Relaxed structures: Ir2CoAl3

One point defect at a time was put into Ir2CoAl3: Co vacancy; Ir vacancy; Co-on-Ir antisite. The perfect cell has 24 atoms. Its lattice was held, and the atoms relaxed.

A neutral Co vacancy in Ir2CoAl3 (P4/mmm), 24-atom cell, spin-polarized, relaxed in r2SCAN (VASP):
{"group": "I4/mmm", "cell": {"a": 5.904, "c": 17.578}, "sites": [["Al", "8f", 0.25, 0.25, 0.25], ["Al", "16m", 0.2455, 0.2455, 0.0759], ["Co", "2b", 0, 0, 0.5], ["Co", "4c", 0, 0.5, 0], ["Ir", "4e", 0, 0, 0.165], ["Ir", "4e", 0, 0, 0.3383], ["Ir", "8g", 0, 0.5, 0.163]]}

A neutral Co vacancy in Ir2CoAl3 (P4/mmm), 24-atom cell, spin-polarized, relaxed in PBEsol (VASP):
{"group": "I4/mmm", "cell": {"a": 5.894, "c": 17.551}, "sites": [["Al", "8f", 0.25, 0.25, 0.25], ["Al", "16m", 0.2448, 0.2448, 0.0756], ["Co", "2b", 0, 0, 0.5], ["Co", "4c", 0, 0.5, 0], ["Ir", "4e", 0, 0, 0.1654], ["Ir", "4e", 0, 0, 0.3385], ["Ir", "8g", 0, 0.5, 0.163]]}

A neutral Ir vacancy in Ir2CoAl3 (P4/mmm), 24-atom cell, spin-polarized, relaxed in r2SCAN (VASP):
{"group": "I4mm", "cell": {"a": 5.904, "c": 17.578}, "sites": [["Al", "8c", 0.2445, 0.2445, 0.078], ["Al", "8c", 0.2452, 0.2452, 0.2486], ["Al", "8c", 0.2498, 0.2498, 0.9233], ["Co", "2a", 0, 0, 0.5019], ["Co", "2a", 0, 0, 0.9985], ["Co", "4b", 0, 0.5, 0.0013], ["Ir", "2a", 0, 0, 0.3363], ["Ir", "2a", 0, 0, 0.6635], ["Ir", "2a", 0, 0, 0.8347], ["Ir", "4b", 0, 0.5, 0.1638], ["Ir", "4b", 0, 0.5, 0.3358]]}

A neutral Ir vacancy in Ir2CoAl3 (P4/mmm), 24-atom cell, spin-polarized, relaxed in PBEsol (VASP):
{"group": "I4mm", "cell": {"a": 5.894, "c": 17.551}, "sites": [["Al", "8c", 0.243, 0.243, 0.0786], ["Al", "8c", 0.244, 0.244, 0.2481], ["Al", "8c", 0.2499, 0.2499, 0.9232], ["Co", "2a", 0, 0, 0.5024], ["Co", "2a", 0, 0, 0.9977], ["Co", "4b", 0, 0.5, 0.0013], ["Ir", "2a", 0, 0, 0.3371], ["Ir", "2a", 0, 0, 0.6634], ["Ir", "2a", 0, 0, 0.8343], ["Ir", "4b", 0, 0.5, 0.1638], ["Ir", "4b", 0, 0.5, 0.3358]]}

A neutral Co-on-Ir antisite in Ir2CoAl3 (P4/mmm), 24-atom cell, spin-polarized, relaxed in r2SCAN (VASP):
{"group": "I4mm", "cell": {"a": 5.904, "c": 17.578}, "sites": [["Al", "8c", 0.2452, 0.2452, 0.0781], ["Al", "8c", 0.2465, 0.2465, 0.2485], ["Al", "8c", 0.2498, 0.2498, 0.9234], ["Co", "2a", 0, 0, 0.1643], ["Co", "2a", 0, 0, 0.5011], ["Co", "2a", 0, 0, 0.9998], ["Co", "4b", 0, 0.5, 0.0004], ["Ir", "2a", 0, 0, 0.3358], ["Ir", "2a", 0, 0, 0.6633], ["Ir", "2a", 0, 0, 0.8352], ["Ir", "4b", 0, 0.5, 0.1637], ["Ir", "4b", 0, 0.5, 0.3361]]}

A neutral Co-on-Ir antisite in Ir2CoAl3 (P4/mmm), 24-atom cell, spin-polarized, relaxed in PBEsol (VASP):
{"group": "I4mm", "cell": {"a": 5.894, "c": 17.551}, "sites": [["Al", "8c", 0.2454, 0.2454, 0.0781], ["Al", "8c", 0.2465, 0.2465, 0.2485], ["Al", "8c", 0.25, 0.25, 0.9233], ["Co", "2a", 0, 0, 0.0001], ["Co", "2a", 0, 0, 0.1641], ["Co", "2a", 0, 0, 0.5011], ["Co", "4b", 0, 0.5, 0.0006], ["Ir", "2a", 0, 0, 0.3357], ["Ir", "2a", 0, 0, 0.6634], ["Ir", "2a", 0, 0, 0.8353], ["Ir", "4b", 0, 0.5, 0.1637], ["Ir", "4b", 0, 0.5, 0.336]]}
